Relaxed structures: Pb3Zn2SeTe4

A uniaxial stress strained Pb3Zn2SeTe4 along [100]. Positive strain is tensile. Indices refer to the conventional cell of the ordered crystal (C2/m). The atoms and the rest of the lattice relaxed, so that the only stress is the imposed one.

Pb3Zn2SeTe4 (C2/m), unstable to distortion according to a learned potential, relaxed in PBEsol:
{"group": "C2/m", "cell": {"a": 15.667, "b": 4.399, "c": 10.817, "beta": 126.7}, "sites": [["Pb", "2d", 0, 0.5, 0.5], ["Pb", "4i", 0.2076, 0.5, 0.3029], ["Se", "2b", 0, 0.5, 0], ["Te", "4i", 0.0657, 0, 0.3571], ["Te", "4i", 0.2302, 0.5, 0.8346], ["Zn", "4i", 0.0674, 0, 0.9421]]}

Pb3Zn2SeTe4 (C2/m), -0.8% uniaxial strain along [100], relaxed in r2SCAN:
{"group": "C2/m", "cell": {"a": 16.715, "b": 4.451, "c": 11.127, "beta": 129.0}, "sites": [["Pb", "2d", 0, 0.5, 0.5], ["Pb", "4i", 0.2038, 0.5, 0.3109], ["Se", "2b", 0, 0.5, 0], ["Te", "4i", 0.0561, 0, 0.355], ["Te", "4i", 0.2413, 0.5, 0.8219], ["Zn", "4i", 0.0639, 0, 0.9424]]}

Pb3Zn2SeTe4 (C2/m), -0.8% uniaxial strain along [100], relaxed in PBEsol:
{"group": "C2/m", "cell": {"a": 15.542, "b": 4.406, "c": 10.801, "beta": 126.41}, "sites": [["Pb", "2d", 0, 0.5, 0.5], ["Pb", "4i", 0.2079, 0.5, 0.302], ["Se", "2b", 0, 0.5, 0], ["Te", "4i", 0.0664, 0, 0.357], ["Te", "4i", 0.2289, 0.5, 0.8353], ["Zn", "4i", 0.0679, 0, 0.9417]]}

Pb3Zn2SeTe4 (C2/m), +0.8% uniaxial strain along [100], relaxed in r2SCAN:
{"group": "C2/m", "cell": {"a": 16.985, "b": 4.438, "c": 11.184, "beta": 129.67}, "sites": [["Pb", "2d", 0, 0.5, 0.5], ["Pb", "4i", 0.2039, 0.5, 0.3138], ["Se", "2b", 0, 0.5, 0], ["Te", "4i", 0.0546, 0, 0.3552], ["Te", "4i", 0.2433, 0.5, 0.8191], ["Zn", "4i", 0.063, 0, 0.9427]]}

Pb3Zn2SeTe4 (C2/m), +0.8% uniaxial strain along [100], relaxed in PBEsol:
{"group": "C2/m", "cell": {"a": 15.792, "b": 4.393, "c": 10.832, "beta": 126.99}, "sites": [["Pb", "2d", 0, 0.5, 0.5], ["Pb", "4i", 0.2073, 0.5, 0.3039], ["Se", "2b", 0, 0.5, 0], ["Te", "4i", 0.0649, 0, 0.3572], ["Te", "4i", 0.2315, 0.5, 0.8338], ["Zn", "4i", 0.0668, 0, 0.9424]]}

Pb3Zn2SeTe4 (C2/m), +1.6% uniaxial strain along [100], relaxed in r2SCAN:
{"group": "C2/m", "cell": {"a": 17.12, "b": 4.432, "c": 11.214, "beta": 130.02}, "sites": [["Pb", "2d", 0, 0.5, 0.5], ["Pb", "4i", 0.204, 0.5, 0.3153], ["Se", "2b", 0, 0.5, 0], ["Te", "4i", 0.0539, 0, 0.3552], ["Te", "4i", 0.2442, 0.5, 0.8176], ["Zn", "4i", 0.0625, 0, 0.9429]]}

Pb3Zn2SeTe4 (C2/m), +1.6% uniaxial strain along [100], relaxed in PBEsol:
{"group": "C2/m", "cell": {"a": 15.918, "b": 4.388, "c": 10.848, "beta": 127.29}, "sites": [["Pb", "2d", 0, 0.5, 0.5], ["Pb", "4i", 0.2069, 0.5, 0.3049], ["Se", "2b", 0, 0.5, 0], ["Te", "4i", 0.0642, 0, 0.3574], ["Te", "4i", 0.2328, 0.5, 0.8329], ["Zn", "4i", 0.0663, 0, 0.9427]]}

Pb3Zn2SeTe4 (C2/m), +1.6% uniaxial strain along [100], other dimensions held, relaxed in r2SCAN:
{"group": "C2/m", "cell": {"a": 17.12, "b": 4.445, "c": 11.225, "beta": 129.77}, "sites": [["Pb", "2d", 0, 0.5, 0.5], ["Pb", "4i", 0.2033, 0.5, 0.3141], ["Se", "2b", 0, 0.5, 0], ["Te", "4i", 0.0541, 0, 0.3551], ["Te", "4i", 0.2446, 0.5, 0.8181], ["Zn", "4i", 0.0626, 0, 0.9424]]}

Pb3Zn2SeTe4 (C2/m), +1.6% uniaxial strain along [100], other dimensions held, relaxed in PBEsol:
{"group": "C2/m", "cell": {"a": 15.918, "b": 4.399, "c": 10.879, "beta": 127.14}, "sites": [["Pb", "2d", 0, 0.5, 0.5], ["Pb", "4i", 0.2065, 0.5, 0.3044], ["Se", "2b", 0, 0.5, 0], ["Te", "4i", 0.0641, 0, 0.3572], ["Te", "4i", 0.2332, 0.5, 0.8327], ["Zn", "4i", 0.0662, 0, 0.9422]]}
